Relaxed structures from a DFT study of interstitial Ru in YOF (R-3m)

They can include metastable forms and reference structures, such as a clean host or a free molecule. Learned potentials proposed many of the starting structures, and made any amorphous part.

A periodic cell (F22O22RuY22, charge +2), relaxed in r2SCAN:
67
Lattice="7.5924 -6.5752 0 -7.5924 -2.1917 6.2998 -1.8981 -7.6711 -6.2998" pbc="T T T"
F 0.005 -8.735 -5.626
Y 1.832 -9.909 -4.75
Y -1.892 -9.859 -4.556
Y 3.799 -13.125 -4.538
O 0.028 -10.939 -4.001
O 3.8 -10.755 -4.008
O 2.069 -7.773 -4.016
O -1.871 -7.644 -3.997
Ru 3.796 -8.767 -3.152
O 0.008 -13.136 -2.312
O -1.882 -9.862 -2.305
O 2.076 -9.764 -2.294
O 5.523 -9.761 -2.289
O 3.794 -6.778 -2.3
O 0.035 -6.566 -2.303
O -3.793 -6.539 -2.312
O -5.699 -9.868 -2.247
Y -3.787 -10.962 -1.793
Y 0.024 -10.946 -1.769
Y -5.716 -7.671 -1.752
Y -1.884 -7.673 -1.763
Y -0.012 -4.371 -1.744
Y 3.798 -11.042 -1.559
Y 1.83 -7.628 -1.559
Y 5.761 -7.625 -1.554
F -1.815 -12.074 -0.747
F 1.863 -12.036 -0.68
F -7.62 -8.752 -0.693
F 0.007 -8.799 -0.702
F -3.785 -8.677 -0.744
F -1.862 -5.471 -0.691
F 1.932 -5.462 -0.691
F -0.005 -2.225 -0.679
F 3.798 -8.748 -0.429
F -3.796 -10.965 0.425
F -1.93 -14.265 0.686
F -0.003 -10.929 0.699
F -5.727 -7.679 0.689
F -1.859 -7.691 0.677
F 1.815 -7.652 0.745
F 5.767 -7.594 0.747
F -3.806 -4.467 0.738
F 0.032 -4.398 0.689
F 3.832 -4.403 0.699
Y -1.825 -12.099 1.556
Y -3.795 -8.685 1.555
Y -7.576 -8.782 1.743
Y -1.872 -5.481 1.748
Y -0.022 -8.781 1.766
Y 3.79 -8.764 1.791
Y -5.706 -5.477 1.76
Y 1.895 -5.482 1.75
O -1.891 -3.283 2.243
O -2.074 -9.964 2.291
O 1.884 -9.863 2.303
O -7.624 -6.586 2.301
O -3.796 -6.609 2.306
O -0.006 -6.59 2.31
O 3.808 -6.573 2.296
O -0.025 -8.786 3.999
O -5.717 -5.507 3.995
O -1.908 -5.481 4
Y -3.796 -6.6 4.534
Y 0.005 -6.572 4.547
Y -5.699 -3.291 4.554
F -3.864 -4.46 5.55
F -1.933 -7.652 5.597

A periodic cell (F22O22RuY22, charge +4, atomic moments summing to 1.9 μB), relaxed in r2SCAN:
67
Lattice="7.5924 -6.5752 0 -7.5924 -2.1917 6.2998 -1.8981 -7.6711 -6.2998" pbc="T T T"
F 0.015 -8.711 -5.617
Y 1.762 -9.952 -4.832
Y 3.779 -13.157 -4.533
Y -1.895 -9.87 -4.542
O 0.037 -10.929 -3.981
O 3.77 -10.636 -4.019
O -1.885 -7.647 -4.001
Ru 3.797 -8.767 -3.148
O 0.002 -13.134 -2.313
O -1.883 -9.865 -2.296
O 2.187 -9.728 -2.281
O 5.387 -9.683 -2.261
O 3.824 -6.894 -2.28
O 0.074 -6.583 -2.338
O -3.796 -6.526 -2.321
O -5.705 -9.868 -2.247
Y -3.792 -10.954 -1.797
Y -0.006 -10.965 -1.754
Y -5.739 -7.681 -1.763
Y -1.869 -7.679 -1.783
Y 0.047 -4.398 -1.72
Y 3.786 -11.122 -1.465
Y 1.808 -7.616 -1.502
Y 5.834 -7.581 -1.472
F -1.809 -12.085 -0.757
F -3.79 -8.649 -0.773
F 1.84 -12.026 -0.662
F 0.031 -8.814 -0.719
F -7.65 -8.747 -0.696
F -1.835 -5.459 -0.713
F 1.961 -5.464 -0.708
F -0.008 -2.243 -0.684
F 3.782 -8.765 -0.446
F -3.778 -10.96 0.441
F -1.961 -14.261 0.707
F -0.03 -10.908 0.714
F -5.757 -7.697 0.712
F -1.838 -7.704 0.661
F 0.058 -4.402 0.691
F 3.848 -4.404 0.701
F 1.812 -7.642 0.753
F 5.766 -7.594 0.766
F -3.8 -4.5 0.77
Y -1.807 -12.107 1.497
Y -3.783 -8.606 1.462
Y 0.011 -8.759 1.75
Y -7.643 -8.749 1.714
Y 3.796 -8.772 1.792
Y -5.721 -5.472 1.779
Y -1.852 -5.47 1.758
Y 1.897 -5.484 1.763
O -1.885 -3.283 2.243
O -5.379 -10.047 2.263
O -2.188 -9.999 2.284
O 1.887 -9.861 2.292
O -7.665 -6.564 2.331
O -3.795 -6.625 2.316
O 0.001 -6.59 2.308
O 3.804 -6.581 2.295
O -0.034 -8.796 3.976
O -5.707 -5.505 3.997
O -1.904 -5.474 4.001
Y -3.777 -6.572 4.528
Y 0.004 -6.569 4.531
Y -5.694 -3.281 4.538
F -3.867 -4.461 5.53
F -1.943 -7.65 5.596

A periodic cell (F22O22RuY22), relaxed in r2SCAN:
67
Lattice="7.5924 -6.5752 0 -7.5924 -2.1917 6.2998 -1.8981 -7.6711 -6.2998" pbc="T T T"
F -0.055 -8.754 -5.664
Y 1.854 -9.752 -4.696
Y -1.901 -9.853 -4.563
Y 3.766 -13.093 -4.534
O 0.018 -10.927 -4.01
O 3.849 -10.797 -3.964
O -1.945 -7.659 -3.99
Ru 3.811 -8.777 -3.144
O 2.018 -9.737 -2.353
O -0.001 -13.128 -2.312
O -1.891 -9.872 -2.308
O -5.694 -9.849 -2.252
O 3.758 -6.75 -2.331
O -0.065 -6.558 -2.269
O -3.81 -6.532 -2.307
O 5.896 -10 -2.127
Y -3.783 -10.966 -1.793
Y 0.039 -10.929 -1.777
Y -1.925 -7.675 -1.738
Y -5.703 -7.64 -1.743
Y 1.791 -7.62 -1.71
Y 0.096 -4.417 -1.704
Y 3.899 -10.961 -1.602
Y 5.752 -7.764 -1.597
F -1.827 -12.056 -0.707
F 1.882 -11.948 -0.732
F -0.007 -8.798 -0.716
F -7.623 -8.725 -0.696
F -3.794 -8.7 -0.75
F 1.989 -5.485 -0.666
F -1.916 -5.59 -0.583
F 0.062 -2.197 -0.636
F 3.868 -8.828 -0.421
F -3.857 -10.924 0.418
F -1.992 -14.241 0.65
F -5.667 -7.555 0.582
F 0.014 -10.924 0.702
F -1.884 -7.779 0.726
F 1.838 -7.668 0.696
F 5.741 -7.613 0.742
F 0.037 -4.419 0.692
F 3.845 -4.349 0.719
F -3.8 -4.471 0.752
Y -3.9 -8.779 1.614
Y -1.794 -12.099 1.677
Y -7.704 -8.727 1.7
Y -5.669 -5.48 1.74
Y -1.892 -5.515 1.744
Y 1.903 -5.469 1.743
Y -0.031 -8.796 1.768
Y 3.783 -8.754 1.784
O -5.912 -9.707 2.136
O -1.898 -3.302 2.245
O 1.894 -9.854 2.302
O -7.54 -6.585 2.262
O -3.782 -6.628 2.317
O 0.004 -6.597 2.302
O 3.791 -6.561 2.286
O -2.003 -9.99 2.35
O -0.01 -8.793 4.006
O -5.652 -5.492 3.987
O -1.89 -5.491 4.011
Y -3.767 -6.627 4.539
Y 0.001 -6.582 4.547
Y -5.687 -3.298 4.559
F -1.943 -7.703 5.576
F -3.845 -4.44 5.553

A periodic cell (F22O22RuY22, atomic moments summing to 2 μB), relaxed in r2SCAN:
67
Lattice="7.5924 -6.5752 0 -7.5924 -2.1917 6.2998 -1.8981 -7.6711 -6.2998" pbc="T T T"
F -0.013 -8.762 -5.631
Y 1.856 -9.893 -4.673
Y 3.802 -13.137 -4.553
Y -1.899 -9.858 -4.568
O -0.01 -10.963 -4.022
O 3.801 -10.954 -4.037
O -1.882 -7.663 -3.999
O 1.89 -7.669 -4.034
Ru 3.797 -8.766 -3.152
O 0.01 -13.151 -2.307
O -5.689 -9.869 -2.253
O -1.894 -9.865 -2.306
O 1.891 -9.866 -2.267
O 5.706 -9.863 -2.271
O -3.796 -6.578 -2.3
O -0.008 -6.562 -2.285
Y -3.786 -10.962 -1.78
Y 0.013 -10.956 -1.755
Y -5.701 -7.671 -1.739
Y -1.896 -7.671 -1.749
Y -0.009 -4.375 -1.74
Y 3.796 -11.011 -1.635
Y 1.844 -7.641 -1.637
Y 5.739 -7.641 -1.631
F -1.845 -12.076 -0.718
F 1.888 -12.074 -0.685
F -7.587 -8.758 -0.686
F -0.027 -8.769 -0.676
F -3.779 -8.708 -0.716
F -1.897 -5.486 -0.677
F 1.892 -5.462 -0.674
F 0.015 -2.196 -0.672
F 3.816 -8.771 -0.44
F -3.813 -10.963 0.436
F -1.891 -14.262 0.671
F 0.029 -10.956 0.674
F -5.692 -7.661 0.672
F -1.886 -7.649 0.68
F 1.85 -7.65 0.713
F 5.753 -7.62 0.715
F -3.811 -4.447 0.714
F -0.003 -4.393 0.683
F 3.794 -4.413 0.682
Y -1.842 -12.084 1.634
Y -3.794 -8.713 1.631
Y -7.581 -8.775 1.737
Y -5.694 -5.479 1.746
Y -1.89 -5.478 1.736
Y 1.891 -5.483 1.737
Y -0.01 -8.77 1.751
Y 3.789 -8.763 1.776
O -1.901 -3.281 2.25
O -1.89 -9.858 2.261
O 1.897 -9.86 2.302
O -7.582 -6.589 2.281
O -3.794 -6.573 2.298
O -0.007 -6.575 2.304
O 3.796 -6.579 2.297
O -3.799 -8.772 4.036
O 0.013 -8.762 4.018
O -5.709 -5.487 3.995
O -1.895 -5.476 4
Y -3.8 -6.589 4.55
Y 0.009 -6.571 4.559
Y -5.691 -3.292 4.564
F -1.893 -7.642 5.615
F -3.855 -4.434 5.581

A periodic cell (F22O22RuY22, charge -2), relaxed in r2SCAN:
67
Lattice="7.5924 -6.5752 0 -7.5924 -2.1917 6.2998 -1.8981 -7.6711 -6.2998" pbc="T T T"
F 0.007 -8.365 -5.639
Y -1.917 -9.85 -4.685
Y 1.935 -9.868 -4.691
Y 3.837 -13.192 -4.521
O -0.002 -10.961 -4.124
O 3.84 -10.969 -3.998
O -1.879 -7.661 -3.988
O 1.909 -7.667 -4.01
O -0.016 -13.094 -2.338
O -1.843 -9.855 -2.326
O 1.881 -9.933 -2.334
O 5.653 -9.857 -2.293
O -5.679 -9.817 -2.295
O -3.822 -6.604 -2.3
O -0.013 -6.584 -2.29
Y 0 -10.968 -1.794
Y 3.787 -10.975 -1.755
Y -3.733 -10.918 -1.791
Y 1.89 -7.758 -1.796
Y -5.732 -7.648 -1.764
Y 5.654 -7.635 -1.783
Y -1.89 -7.682 -1.744
Y -0.042 -4.384 -1.608
F -7.598 -8.617 -0.774
F -2.014 -5.552 -0.769
F 1.893 -12.067 -0.658
F -1.899 -12.044 -0.696
F -5.385 -11.843 -0.7
F -3.777 -8.772 -0.694
F -0.001 -8.765 -0.696
F 3.762 -8.787 -0.708
F 1.902 -5.887 -0.667
F -0.31 -2.003 -0.692
Ru 1.9 -3.301 0.014
F -1.864 -14.227 0.706
F 0.002 -10.951 0.661
F -5.701 -7.681 0.69
F -1.923 -7.676 0.697
F -0.368 -4.551 0.681
F 4.149 -4.542 0.663
F -3.801 -4.395 0.693
F -3.693 -10.906 0.764
F 1.894 -7.829 0.77
F 5.587 -7.632 0.754
Y 1.877 -5.521 1.628
Y -3.81 -8.764 1.738
Y -1.891 -12.047 1.756
Y 0.031 -8.793 1.757
Y 3.777 -8.773 1.77
Y -7.587 -8.687 1.793
Y -5.701 -5.476 1.788
Y -1.974 -5.524 1.794
O 1.91 -9.931 2.338
O -1.878 -9.845 2.294
O -3.863 -6.59 2.321
O -0.027 -6.609 2.282
O 3.766 -6.577 2.303
O -7.576 -6.511 2.335
O -1.926 -3.286 2.304
O -3.814 -8.784 3.982
O 0.03 -8.757 3.975
O -1.887 -5.487 4.007
O -5.694 -5.488 4.144
Y 0.014 -6.573 4.526
Y -3.783 -6.603 4.678
Y -5.679 -3.253 4.67
F -1.779 -7.733 5.54

A periodic cell (F22O22RuY22, charge -1, atomic moments summing to 1 μB), relaxed in r2SCAN:
67
Lattice="7.5924 -6.5752 0 -7.5924 -2.1917 6.2998 -1.8981 -7.6711 -6.2998" pbc="T T T"
F -0.022 -8.404 -5.625
Y 3.794 -13.156 -4.56
Y -1.929 -9.83 -4.614
Y 1.946 -9.81 -4.647
O 0.001 -10.957 -4.139
O 3.824 -10.952 -4.019
O 1.914 -7.651 -4.002
O -1.925 -7.648 -3.995
O -0.02 -13.099 -2.339
O -1.842 -9.855 -2.325
O 1.879 -9.92 -2.334
O 5.669 -9.874 -2.277
O -5.671 -9.806 -2.315
O -3.835 -6.583 -2.32
O -0.02 -6.601 -2.302
Y 0.004 -10.965 -1.775
Y 3.782 -10.976 -1.754
Y -3.738 -10.92 -1.778
Y 1.896 -7.751 -1.778
Y -5.72 -7.638 -1.768
Y -1.911 -7.677 -1.747
Y 5.696 -7.67 -1.744
Y -0.049 -4.443 -1.653
F -7.584 -8.631 -0.764
F -2.008 -5.559 -0.761
F 1.891 -12.059 -0.661
F -1.904 -12.044 -0.696
F -5.405 -11.832 -0.684
F -3.779 -8.763 -0.706
F -0.004 -8.766 -0.692
F 3.763 -8.791 -0.701
F 1.92 -5.855 -0.677
F -0.145 -2.121 -0.681
Ru 1.902 -3.294 0
F -1.869 -14.226 0.696
F 0.004 -10.958 0.66
F -5.695 -7.678 0.686
F -1.919 -7.683 0.705
F 5.632 -7.659 0.702
F -0.321 -4.572 0.68
F -3.794 -4.397 0.693
F 3.954 -4.44 0.672
F -3.69 -10.891 0.76
F 1.882 -7.815 0.764
Y -3.787 -8.768 1.742
Y 3.785 -8.774 1.745
Y 1.838 -5.552 1.663
Y -1.885 -12.044 1.754
Y 0.019 -8.803 1.764
Y -7.594 -8.696 1.772
Y -5.703 -5.479 1.771
Y -1.965 -5.519 1.78
O -1.863 -9.863 2.317
O 1.913 -9.922 2.337
O -3.858 -6.59 2.32
O -0.033 -6.625 2.305
O 3.767 -6.572 2.267
O -7.575 -6.525 2.331
O -1.911 -3.281 2.304
O -3.773 -8.798 3.989
O 0.025 -8.766 4.021
O -1.898 -5.491 4.004
O -5.696 -5.49 4.139
Y -3.772 -6.622 4.61
Y 0.005 -6.57 4.552
Y -5.64 -3.218 4.632
F -1.839 -7.699 5.596

A periodic cell (F22O22RuY22, charge +1, atomic moments summing to 1 μB), relaxed in r2SCAN:
67
Lattice="7.5924 -6.5752 0 -7.5924 -2.1917 6.2998 -1.8981 -7.6711 -6.2998" pbc="T T T"
F -0.026 -8.755 -5.65
Y 1.837 -9.845 -4.72
Y -1.896 -9.855 -4.559
Y 3.791 -13.113 -4.539
O 1.846 -7.632 -4.077
O 0.023 -10.938 -4.006
O 3.822 -10.782 -3.993
O -1.896 -7.653 -3.993
Ru 3.799 -8.768 -3.151
O 0 -13.133 -2.308
O -1.886 -9.869 -2.305
O 2.037 -9.753 -2.317
O 3.774 -6.754 -2.309
O -0.021 -6.555 -2.277
O -3.8 -6.535 -2.314
O -5.696 -9.859 -2.248
O 5.747 -9.899 -2.227
Y -3.786 -10.963 -1.791
Y 0.031 -10.938 -1.771
Y -1.904 -7.671 -1.752
Y -5.709 -7.655 -1.75
Y 0.016 -4.383 -1.726
Y 3.842 -11.006 -1.584
Y 5.759 -7.687 -1.582
Y 1.8 -7.615 -1.626
F -1.83 -12.06 -0.717
F 1.874 -11.993 -0.711
F -0.006 -8.796 -0.706
F -7.618 -8.743 -0.693
F -3.784 -8.685 -0.746
F 1.957 -5.468 -0.675
F 0.028 -2.203 -0.653
F -1.895 -5.532 -0.631
F 3.86 -8.804 -0.432
F -3.855 -10.931 0.43
F -5.692 -7.616 0.627
F -1.955 -14.258 0.669
F 0.01 -10.929 0.701
F -1.874 -7.731 0.705
F 1.835 -7.665 0.712
F 5.758 -7.597 0.743
F -3.807 -4.472 0.744
F 0.029 -4.406 0.69
F 3.84 -4.376 0.712
Y -1.799 -12.109 1.619
Y -3.84 -8.72 1.584
Y -7.608 -8.767 1.722
Y -5.687 -5.479 1.749
Y -1.881 -5.495 1.748
Y 1.898 -5.478 1.746
Y -0.029 -8.788 1.767
Y 3.788 -8.761 1.787
O -1.895 -3.291 2.244
O -2.033 -9.971 2.312
O 1.889 -9.856 2.301
O -7.571 -6.595 2.273
O -3.79 -6.617 2.314
O 0.002 -6.593 2.304
O 3.799 -6.569 2.289
O -0.02 -8.787 4.002
O -5.695 -5.497 3.989
O -1.898 -5.485 4.008
Y -3.789 -6.611 4.538
Y 0.002 -6.576 4.55
Y -5.694 -3.295 4.555
F -1.94 -7.677 5.584
F -3.859 -4.456 5.553

A periodic cell (F22O22RuY22, charge +3, atomic moments summing to 1 μB), relaxed in r2SCAN:
67
Lattice="7.5924 -6.5752 0 -7.5924 -2.1917 6.2998 -1.8981 -7.6711 -6.2998" pbc="T T T"
F 0.011 -8.733 -5.62
Y 1.793 -9.928 -4.758
Y 3.791 -13.152 -4.542
Y -1.9 -9.867 -4.549
O 0.023 -10.942 -3.988
O 3.798 -10.715 -3.992
O 2.105 -7.791 -4
O -1.88 -7.654 -4
Ru 3.797 -8.767 -3.152
O 0.003 -13.137 -2.308
O -5.7 -9.869 -2.261
O -1.887 -9.867 -2.294
O 2.114 -9.741 -2.306
O 5.488 -9.742 -2.304
O 3.796 -6.818 -2.313
O -3.8 -6.551 -2.319
O 0.029 -6.567 -2.315
Y -3.794 -10.956 -1.774
Y 0.005 -10.959 -1.758
Y -5.728 -7.682 -1.757
Y -1.889 -7.682 -1.766
Y 0.011 -4.374 -1.733
Y 1.794 -7.605 -1.552
Y 3.797 -11.088 -1.546
Y 5.801 -7.606 -1.546
F -1.824 -12.071 -0.735
F 1.858 -12.027 -0.681
F -7.627 -8.753 -0.69
F 0.015 -8.805 -0.713
F -3.792 -8.687 -0.738
F -1.859 -5.466 -0.701
F 1.942 -5.459 -0.702
F -0.008 -2.227 -0.684
F 3.803 -8.757 -0.517
F -3.8 -10.965 0.513
F -1.94 -14.267 0.699
F -0.011 -10.922 0.709
F -5.731 -7.683 0.698
F -1.856 -7.698 0.677
F 1.826 -7.654 0.732
F 5.755 -7.604 0.739
F -3.799 -4.461 0.734
F 0.038 -4.398 0.686
F 3.84 -4.398 0.706
Y -1.79 -12.121 1.549
Y -3.794 -8.637 1.542
Y -7.6 -8.777 1.73
Y -0.002 -8.767 1.755
Y 3.797 -8.77 1.771
Y -5.701 -5.468 1.762
Y -1.862 -5.468 1.754
Y 1.894 -5.486 1.755
O -2.111 -9.984 2.301
O 1.889 -9.858 2.291
O -7.619 -6.584 2.312
O -3.789 -6.599 2.314
O -0.001 -6.589 2.305
O 3.803 -6.58 2.288
O -1.89 -3.281 2.257
O -0.02 -8.784 3.985
O -5.709 -5.497 3.997
O -1.902 -5.474 4.008
Y -3.788 -6.574 4.538
Y 0.006 -6.569 4.542
Y -5.69 -3.283 4.545
F -1.939 -7.657 5.591
F -3.853 -4.449 5.558

A periodic cell (F22O22RuY22, charge +6, atomic moments summing to 1.8 μB), relaxed in r2SCAN:
67
Lattice="7.5924 -6.5752 0 -7.5924 -2.1917 6.2998 -1.8981 -7.6711 -6.2998" pbc="T T T"
F 1.969 -12.026 -5.557
F 0.033 -8.655 -5.592
Y 1.667 -9.942 -4.8
Y 3.75 -13.213 -4.597
Y -1.932 -9.874 -4.563
O 3.823 -10.317 -4.222
O -1.925 -7.641 -4.069
O -0.014 -10.929 -3.992
Ru 3.808 -8.76 -3.136
O 2.191 -9.714 -2.396
O 0.131 -6.626 -2.39
O -3.818 -6.384 -2.433
O 0.012 -13.107 -2.334
O -1.883 -9.817 -2.327
O -5.686 -9.832 -2.215
O 5.175 -9.613 -2.126
O 3.795 -7.206 -2.046
Y -1.875 -7.627 -1.855
Y -3.776 -10.928 -1.833
Y -0.028 -10.947 -1.777
Y -5.749 -7.63 -1.785
Y 0.138 -4.458 -1.661
Y 5.954 -7.57 -1.487
Y 3.728 -11.143 -1.292
Y 1.727 -7.675 -1.344
F -3.792 -8.439 -0.869
F -1.754 -12.092 -0.829
F -1.822 -5.435 -0.767
F -5.648 -12.042 -0.698
F -0.002 -8.843 -0.702
F -7.641 -8.683 -0.671
F 2.018 -5.514 -0.71
F -0.002 -2.275 -0.69
F 1.797 -12.036 -0.621
F 3.377 -9.082 -0.292
F -3.385 -10.644 0.313
F -1.778 -7.676 0.637
F -1.999 -14.191 0.721
F 0.022 -10.86 0.714
F 5.663 -7.667 0.709
F 0.069 -4.447 0.683
F -5.75 -7.702 0.783
F 1.774 -7.609 0.84
F -3.779 -4.703 0.884
Y -3.708 -8.571 1.308
Y -1.71 -12.029 1.353
Y -7.714 -8.671 1.673
Y 0.053 -8.758 1.788
Y 3.797 -8.779 1.844
Y -1.823 -5.503 1.799
Y 1.892 -5.482 1.777
Y -5.698 -5.505 1.868
O -5.152 -10.092 2.159
O -1.885 -3.3 2.225
O 1.904 -9.891 2.34
O 0.01 -6.598 2.345
O 3.797 -6.588 2.286
O -2.172 -9.998 2.411
O -3.755 -6.755 2.449
O -7.707 -6.501 2.402
O 0.039 -8.774 4.002
O -1.878 -5.447 4.028
O -5.649 -5.492 4.08
Y 0.029 -6.55 4.534
Y -3.73 -6.493 4.611
Y -5.637 -3.258 4.575
F -1.945 -7.679 5.57

A periodic cell (F22O22RuY22, charge -1, atomic moments summing to 1 μB), relaxed in r2SCAN:
67
Lattice="7.5924 -6.5752 0 -7.5924 -2.1917 6.2998 -1.8981 -7.6711 -6.2998" pbc="T T T"
F -0.053 -8.753 -5.652
Y -1.899 -9.857 -4.57
Y 1.883 -9.736 -4.624
Y 3.768 -13.095 -4.537
O -0.014 -10.95 -4.028
O 3.84 -10.89 -3.975
O -1.95 -7.659 -3.997
Ru 3.9 -8.816 -3.114
O 0.003 -13.144 -2.313
O -5.69 -9.854 -2.258
O -1.907 -9.865 -2.314
O 1.858 -9.859 -2.282
O -3.813 -6.559 -2.296
O -0.068 -6.56 -2.272
O 5.867 -9.967 -2.139
Y -3.792 -10.968 -1.793
Y 0.009 -10.947 -1.766
Y 1.833 -7.671 -1.775
Y -5.699 -7.65 -1.729
Y -1.921 -7.674 -1.732
Y 0.066 -4.417 -1.714
Y 3.842 -10.974 -1.612
Y 5.776 -7.717 -1.631
F -5.738 -12.098 -0.727
F -1.86 -12.057 -0.715
F 1.891 -12.028 -0.707
F -0.035 -8.77 -0.693
F -7.601 -8.728 -0.688
F -3.792 -8.718 -0.738
F 1.953 -5.499 -0.678
F -1.93 -5.557 -0.609
F 0.064 -2.185 -0.649
F 3.842 -8.813 -0.423
F -3.848 -10.93 0.415
F -1.959 -14.223 0.639
F -5.668 -7.595 0.613
F 0.049 -10.95 0.657
F -1.898 -7.714 0.709
F 1.864 -7.66 0.691
F 5.74 -7.625 0.723
F -3.81 -4.461 0.746
F 0.012 -4.411 0.676
F 3.819 -4.368 0.702
Y -1.816 -12.049 1.67
Y -3.878 -8.827 1.659
Y 0.006 -8.771 1.741
Y -7.714 -8.711 1.708
Y -5.673 -5.495 1.744
Y -1.904 -5.519 1.736
Y 1.903 -5.466 1.728
Y 3.781 -8.754 1.772
O -5.94 -9.7 2.155
O -1.904 -3.301 2.244
O -1.822 -9.877 2.289
O 1.907 -9.868 2.307
O -7.555 -6.566 2.271
O -3.79 -6.617 2.317
O 0.001 -6.573 2.295
O 3.794 -6.564 2.292
O -3.794 -8.866 3.995
O 0.036 -8.755 4.021
O -5.664 -5.494 4.001
O -1.896 -5.492 4.004
Y -3.779 -6.626 4.547
Y 0.007 -6.573 4.547
Y -5.678 -3.297 4.569
F -1.91 -7.676 5.601

A periodic cell (F22O22RuY22, charge -2), relaxed in r2SCAN:
67
Lattice="7.5924 -6.5752 0 -7.5924 -2.1917 6.2998 -1.8981 -7.6711 -6.2998" pbc="T T T"
F 1.816 -11.855 -5.583
F 0.044 -8.916 -5.543
Y 3.664 -13.086 -4.662
Y -1.908 -9.902 -4.583
Y 1.913 -9.812 -4.568
O 3.897 -10.919 -4.069
O -1.967 -7.605 -4.148
O -0.019 -10.987 -3.964
O -5.619 -9.877 -2.382
O 1.901 -9.858 -2.361
O 0.101 -13.12 -2.295
O 5.695 -9.849 -2.25
O -1.879 -9.749 -2.339
O -0.035 -6.573 -2.326
O -3.768 -6.529 -2.284
Y 3.82 -10.933 -1.76
Y 1.873 -7.654 -1.797
Y -1.896 -7.623 -1.795
Y -3.792 -10.945 -1.725
Y 0.019 -10.924 -1.739
Y -5.63 -7.643 -1.746
Y 0.02 -4.377 -1.675
Y -1.827 -14.103 -1.611
Y 5.605 -7.634 -1.6
F -1.937 -11.82 -0.782
F 3.627 -8.796 -0.784
F 1.938 -11.973 -0.681
F -5.618 -11.937 -0.658
F -3.795 -8.754 -0.704
F 0.037 -8.75 -0.699
F 1.845 -5.527 -0.674
F 0.153 -2.317 -0.742
F -7.022 -8.955 -0.59
F -1.889 -5.465 -0.645
F 4.39 -6.248 -0.171
Ru -2.065 -16.177 0.001
F -0.749 -13.485 0.307
F -1.975 -1.871 0.555
F -3.737 -10.903 0.743
F 0.045 -10.895 0.714
F -1.865 -7.685 0.657
F 1.887 -7.703 0.737
F -3.781 -4.352 0.718
F 0.015 -4.41 0.725
F -5.585 -7.529 0.759
Y -7.578 -8.637 1.639
Y 3.775 -8.796 1.743
Y -3.771 -8.748 1.7
Y -1.792 -11.982 1.775
Y 0.018 -8.733 1.821
Y -5.642 -5.46 1.807
Y -1.865 -5.512 1.8
Y 1.919 -5.492 1.759
O -5.718 -9.823 2.232
O -1.838 -9.819 2.334
O -3.73 -6.558 2.315
O 0.03 -6.559 2.318
O 3.785 -6.618 2.334
O 1.869 -9.861 2.368
O -1.843 -3.43 2.424
O -7.499 -6.47 2.482
O -3.863 -8.78 3.852
O 0.031 -8.688 4.15
O -1.908 -5.577 4.146
O -5.56 -5.502 4.073
Y -3.78 -6.666 4.621
Y -5.619 -3.285 4.635

A periodic cell (F22O22RuY22, charge -1, atomic moments summing to 1 μB), relaxed in r2SCAN:
67
Lattice="7.5924 -6.5752 0 -7.5924 -2.1917 6.2998 -1.8981 -7.6711 -6.2998" pbc="T T T"
F 0.122 -8.936 -5.587
F 1.793 -11.874 -5.534
Y 3.685 -13.096 -4.613
Y -1.864 -9.91 -4.568
Y 1.938 -9.834 -4.553
O -1.923 -7.581 -4.143
O 1.884 -7.646 -4.058
O 3.897 -10.952 -4.048
O 0.001 -10.964 -3.934
O 0.085 -13.108 -2.274
O -5.642 -9.866 -2.326
O 1.947 -9.849 -2.32
O 5.698 -9.85 -2.26
O -1.888 -9.747 -2.34
O -3.777 -6.556 -2.276
O -0.011 -6.6 -2.298
Y 1.901 -7.665 -1.764
Y -1.893 -7.635 -1.765
Y -1.828 -14.115 -1.672
Y -3.782 -10.952 -1.742
Y 3.829 -10.952 -1.735
Y 0.026 -10.915 -1.725
Y -5.655 -7.658 -1.736
Y 5.62 -7.653 -1.679
Y 0.033 -4.398 -1.683
F -1.916 -11.84 -0.825
F -5.595 -12.006 -0.701
F 1.935 -11.993 -0.669
F -7.351 -8.833 -0.71
F -3.794 -8.772 -0.695
F 0.034 -8.777 -0.666
F 3.752 -8.765 -0.706
F -1.878 -5.458 -0.657
F 1.888 -5.516 -0.674
F 0.086 -2.378 -0.699
F 4.648 -6.019 -0.316
Ru -2.006 -16.262 -0.008
F -1.115 -13.634 0.452
F -1.868 -7.67 0.649
F 0.031 -10.951 0.717
F -3.736 -10.935 0.736
F 1.911 -7.695 0.707
F -5.65 -7.592 0.701
F -3.774 -4.355 0.704
F 0.032 -4.43 0.746
F -1.908 -1.392 0.765
Y -3.78 -8.758 1.693
Y -7.548 -8.668 1.71
Y -1.814 -11.985 1.791
Y 3.797 -8.791 1.757
Y 0.03 -8.741 1.782
Y -5.656 -5.461 1.776
Y -1.868 -5.517 1.777
Y 1.921 -5.472 1.762
O 1.88 -9.858 2.347
O -1.841 -9.806 2.319
O -3.76 -6.566 2.286
O 0.039 -6.579 2.31
O 3.775 -6.599 2.319
O -1.866 -3.392 2.361
O -7.489 -6.509 2.458
O -3.861 -8.8 3.856
O 0.003 -8.716 4.136
O -1.894 -5.584 4.096
O -5.603 -5.492 4.053
Y -3.801 -6.63 4.585
Y -5.626 -3.323 4.618
